Nb2Co2CuAg (Pmna)

Nb2Co2CuAg was modelled from TiCoCu (Imma; itself made from TaCo2 by substitution) by replacing Ti by Nb, then making a 2 + 2 superlattice of Cu and Ag (010) planes ({110} on the underlying cubic axes).

Method
PBEsol: plane-wave DFT, gave the structure
PET-OMat-S: machine-learned potential, relaxed for itself
r2SCAN: meta-GGA DFT, at the PBEsol geometry

Computing times, on virtual CPUs of a shared Intel Xeon (Granite Rapids) server
Method | k-points | One run
PBEsol | 7×5×4 | 3.7 min on 16 CPUs
r2SCAN | 7×5×4 | 4.8 min on 8 CPUs
PET-OMat-S | n/a | under 1 s on 1 CPU
One run is the wall time to compute the 24-atom cell from scratch, at fixed geometry with those k-points, plus any analysis of its bands, orbitals and charges, which differs between methods.

A machine-learned potential finds that this structure, once disturbed, distorts and gains at least 8 meV per atom. The spins were started parallel, and another order may lie lower. The k-mesh alone can make changes of about 3% in the density of states, so its trend here is hardly resolved.

Structure
data_Nb2Co2CuAg
_symmetry_space_group_name_H-M 'Pmna'
_symmetry_Int_Tables_number 53
_cell_length_a 4.998
_cell_length_b 9.807
_cell_length_c 6.77
_cell_angle_alpha 90
_cell_angle_beta 90
_cell_angle_gamma 90
loop_
_atom_site_label
_atom_site_fract_x
_atom_site_fract_y
_atom_site_fract_z
Nb1 0 0.3643 0.1473
Nb2 0 0.1149 0.8736
Co1 0 0.2494 0.4768
Co2 0 0.5 0.5
Co3 0 0 0.5
Ag1 0.25 0.6326 0.25
Cu1 0.25 0.1174 0.25

Properties
Formation energy (eV/atom): PBEsol gives 0.188, PET-OMat-S gives 0.195
Spin moment per atom (μB): PBEsol gives 0.17, r2SCAN gives 0.70
Volume per atom (Å³): PBEsol gives 13.83, PET-OMat-S gives 14.45
Bulk modulus (GPa): PET-OMat-S gives 164

It has no band gap in PBEsol, and the states at the Fermi level are mainly Nb d and Co d.

Stability
At 0 K, PET-OMat-S finds it unstable, with imaginary vibration at the zone centre (down to 59i cm⁻¹). In PBEsol it is unstable against its elements.